Relaxed structures: MnAlGe

One point defect at a time was put into MnAlGe: Al vacancy; Al-on-Mn antisite; Ge vacancy. The perfect cell has 24 atoms. Its lattice was held, and the atoms relaxed.

A neutral Al vacancy in MnAlGe (P4/nmm), 24-atom cell, spin-polarized, relaxed in PBEsol (VASP):
{"group": "I4mm", "cell": {"a": 7.695, "c": 11.658}, "sites": [["Al", "2a", 0, 0, 0.0998], ["Al", "4b", 0, 0.5, 0.1023], ["Al", "8c", 0.247, 0.247, 0.3988], ["Ge", "2a", 0, 0, 0.3891], ["Ge", "2a", 0, 0, 0.8848], ["Ge", "4b", 0, 0.5, 0.3866], ["Ge", "8c", 0.2386, 0.2386, 0.6133], ["Mn", "8d", 0, 0.2486, 0.2473], ["Mn", "8d", 0, 0.2512, 0.7519]]}

A neutral Al-on-Mn antisite in MnAlGe (P4/nmm), 24-atom cell, spin-polarized, relaxed in PBEsol (VASP):
{"group": "I-4m2", "cell": {"a": 7.695, "c": 11.658}, "sites": [["Al", "2a", 0, 0, 0], ["Al", "8i", 0, 0.2453, 0.6375], ["Al", "8i", 0, 0.2612, 0.1566], ["Ge", "8i", 0, 0.2487, 0.3732], ["Ge", "8i", 0, 0.258, 0.852], ["Mn", "2b", 0, 0, 0.5], ["Mn", "4f", 0, 0.5, 0.5038], ["Mn", "8g", 0.2357, 0.2357, 0]]}

A neutral Ge vacancy in MnAlGe (P4/nmm), 24-atom cell, spin-polarized, relaxed in PBEsol (VASP):
{"group": "I4mm", "cell": {"a": 7.695, "c": 11.658}, "sites": [["Al", "2a", 0, 0, 0.1495], ["Al", "2a", 0, 0, 0.6453], ["Al", "4b", 0, 0.5, 0.1479], ["Al", "8c", 0.2297, 0.2297, 0.3525], ["Ge", "2a", 0, 0, 0.8583], ["Ge", "4b", 0, 0.5, 0.3631], ["Ge", "8c", 0.2467, 0.2467, 0.138], ["Mn", "8d", 0, 0.2482, 0.997], ["Mn", "8d", 0, 0.2514, 0.5031]]}
